Relaxed structures: NbS2

In NbS2, a fraction x of the Nb atoms was replaced by Ta. Every composition used one cell of 12 atoms with 4 of these sites, and the atoms and the lattice relaxed.

TaNb3S8 (Immm), relaxed in PBEsol:
{"group": "Immm", "cell": {"a": 6.59, "b": 8.479, "c": 8.489}, "sites": [["Nb", "2b", 0, 0.5, 0.5], ["Nb", "4f", 0.2485, 0, 0.5], ["S", "4g", 0, 0.292, 0], ["S", "4h", 0, 0.2078, 0.5], ["S", "8m", 0.2491, 0, 0.2067], ["Ta", "2a", 0, 0, 0]]}

TaNb3S8 (Immm), relaxed in HSE06:
{"group": "Immm", "cell": {"a": 6.631, "b": 8.517, "c": 8.533}, "sites": [["Nb", "2b", 0, 0.5, 0.5], ["Nb", "4f", 0.2455, 0, 0.5], ["S", "4g", 0, 0.2948, 0], ["S", "4h", 0, 0.2061, 0.5], ["S", "8m", 0.2493, 0, 0.2046], ["Ta", "2a", 0, 0, 0]]}

TaNb3S8 (Immm), relaxed in HISS (doubtful: the cells may differ in a second way, such as a distortion that only some of them made, so their differences needn't come from the stated change):
{"group": "Immm", "cell": {"a": 6.709, "b": 8.484, "c": 8.512}, "sites": [["Nb", "2b", 0, 0.5, 0.5], ["Nb", "4f", 0.2209, 0, 0.5], ["S", "4g", 0, 0.3035, 0], ["S", "4h", 0, 0.2118, 0.5], ["S", "8m", 0.2483, 0, 0.2024], ["Ta", "2a", 0, 0, 0]]}

TaNbS4 (I41md), relaxed in PBEsol:
{"group": "I4_1md", "cell": {"a": 8.473, "c": 6.596}, "sites": [["Nb", "4a", 0, 0, 0.4986], ["S", "8b", 0, 0.2927, 0.001], ["S", "8b", 0, 0.2929, 0.499], ["Ta", "4a", 0, 0, 0.0014]]}

TaNbS4 (I41md), relaxed in HSE06:
{"group": "I4_1md", "cell": {"a": 8.517, "c": 6.637}, "sites": [["Nb", "4a", 0, 0, 0.4974], ["S", "8b", 0, 0.2948, 0.4993], ["S", "8b", 0, 0.295, 0.0007], ["Ta", "4a", 0, 0, 0.0025]]}

TaNbS4 (I41md), relaxed in HISS (doubtful: the cells may differ in a second way, such as a distortion that only some of them made, so their differences needn't come from the stated change):
{"group": "I4_1md", "cell": {"a": 8.478, "c": 6.804}, "sites": [["Nb", "4a", 0, 0, 0.4683], ["S", "8b", 0, 0.2894, 0.4994], ["S", "8b", 0, 0.3064, 0.0031], ["Ta", "4a", 0, 0, 0.0266]]}

Ta3NbS8 (Immm), relaxed in PBEsol:
{"group": "Immm", "cell": {"a": 6.597, "b": 8.46, "c": 8.47}, "sites": [["Nb", "2d", 0, 0.5, 0], ["S", "4i", 0, 0, 0.2066], ["S", "4j", 0, 0.5, 0.2936], ["S", "8n", 0.249, 0.2077, 0.5], ["Ta", "2c", 0, 0, 0.5], ["Ta", "4e", 0.2487, 0.5, 0.5]]}

Ta3NbS8 (Immm), relaxed in HSE06:
{"group": "Immm", "cell": {"a": 6.64, "b": 8.502, "c": 8.517}, "sites": [["Nb", "2c", 0, 0, 0.5], ["S", "4i", 0, 0, 0.2047], ["S", "4j", 0, 0.5, 0.2955], ["S", "8n", 0.2492, 0.2944, 0], ["Ta", "2d", 0, 0.5, 0], ["Ta", "4e", 0.248, 0, 0]]}

Ta3NbS8 (Immm), relaxed in HISS:
{"group": "Immm", "cell": {"a": 6.644, "b": 8.473, "c": 8.489}, "sites": [["Nb", "2c", 0, 0, 0.5], ["S", "4i", 0, 0, 0.2042], ["S", "4j", 0, 0.5, 0.2964], ["S", "8n", 0.249, 0.2951, 0], ["Ta", "2d", 0, 0.5, 0], ["Ta", "4e", 0.2473, 0, 0]]}

TaS2 (P42/mnm), relaxed in r2SCAN:
{"group": "P4_2/mnm", "cell": {"a": 6.003, "c": 3.355}, "sites": [["S", "4f", 0.205, 0.795, 0.5], ["Ta", "2a", 0, 0, 0]]}

TaS2 (P42/mnm), relaxed in PBEsol:
{"group": "P4_2/mnm", "cell": {"a": 5.98, "c": 3.298}, "sites": [["S", "4f", 0.2071, 0.7929, 0.5], ["Ta", "2a", 0, 0, 0]]}

TaS2 (P42/mnm), relaxed in HSE06:
{"group": "P4_2/mnm", "cell": {"a": 6.013, "c": 3.32}, "sites": [["S", "4f", 0.2051, 0.7949, 0.5], ["Ta", "2a", 0, 0, 0]]}

TaS2 (P42/mnm), relaxed in HISS:
{"group": "P4_2/mnm", "cell": {"a": 5.992, "c": 3.321}, "sites": [["S", "4f", 0.2044, 0.7956, 0.5], ["Ta", "2a", 0, 0, 0]]}
